Crystal record: Sc4LiCu (Cmmm)

This crystal was modelled from Zr4PdCu (Cmmm) by replacing Pd by Li, then replacing Zr by Sc.

How was it computed?
The geometry is from r2SCAN (our DFT code, 500 eV cutoff) under symmetry constraints. Values from the hybrid HSE06 (our DFT code), PBEsol (our DFT code) and the machine-learned potential PET-OMat-S follow a separate relaxation.

Computing times, on virtual CPUs of a shared AMD EPYC server
Method | k-points | One run
r2SCAN (our DFT code) | 10×10×9 | 93 s on 2 CPUs
PBEsol (our DFT code) | 10×10×9 | 2.5 min on 1 CPU
SCAN+rVV10 (VASP) | 10×10×9 | not given
r2SCAN (our DFT code, second run) | 10×10×9 | 82 s on 2 CPUs
r2SCAN+SOC (VASP) | 10×10×9 | not given
HSE06 (our DFT code) | 8×8×7 | 2 min on 12 CPUs
PET-OMat-S | n/a | under 1 s on 1 CPU
One run is the wall time to compute the 6-atom cell from scratch, at fixed geometry with those k-points, plus any analysis of its bands, orbitals and charges, which differs between methods.

r2SCAN tends to overstate a metal's moments. HSE06 tends to make a metal's bands too wide and its moments too large, so a GGA is often nearer to measurement. The density of states is a broadened average over interpolated bands, and can be 20% or more from the value at the Fermi level itself. The spins were started parallel, and another order may lie lower. A review of the runs doubts the spin moment per atom from SCAN+rVV10 (VASP), as a missing or small moment may come from starting with too little spin, or none. A review of the runs doubts the spin moment per atom, density of states and formation energy from SCAN+rVV10 (VASP), as the run may have ended in a false, metastable or unconverged electronic or spin state.

Where are the atoms?
The crystal is orthorhombic (Cmmm). Its primitive cell in POSCAR format:
Sc4LiCu
1.0
2.3411 -5.6301 0
2.3411 5.6301 0
0 0 4.681
Cu Sc Li
1 4 1
Direct
0.5 0.5 0.5
0.649 0.351 0
0.351 0.649 0
0.8516 0.1484 0.5
0.1484 0.8516 0.5
0 0 0

What does the calculation predict?
Property | Method and value
Formation energy (eV/atom) | r2SCAN gives −0.022, HSE06 gives −0.022, PBEsol gives 0.007, PET-OMat-S gives −0.008
Spin moment per atom (μB) | r2SCAN gives 0.40, HSE06 gives 0.40, PBEsol gives 0.14
Volume per atom (Å³) | r2SCAN gives 20.57, HSE06 gives 20.87, PBEsol gives 19.86, PET-OMat-S gives 20.49
Bulk modulus (GPa) | PBEsol gives 61, PET-OMat-S gives 54
Density of states at E_F (states/eV per atom) | r2SCAN gives 0.93, HSE06 gives 0.72, PBEsol gives 1.58
Shear modulus (GPa) | PBEsol gives 31, PET-OMat-S gives 27
Debye temperature from elasticity (K) | PBEsol gives 366, PET-OMat-S gives 340

It has no band gap in r2SCAN, and the states at the Fermi level are mainly Sc d. It has none in HSE06 either.

What is known of its stability?
At 0 K, r2SCAN finds no imaginary vibration at the zone centre.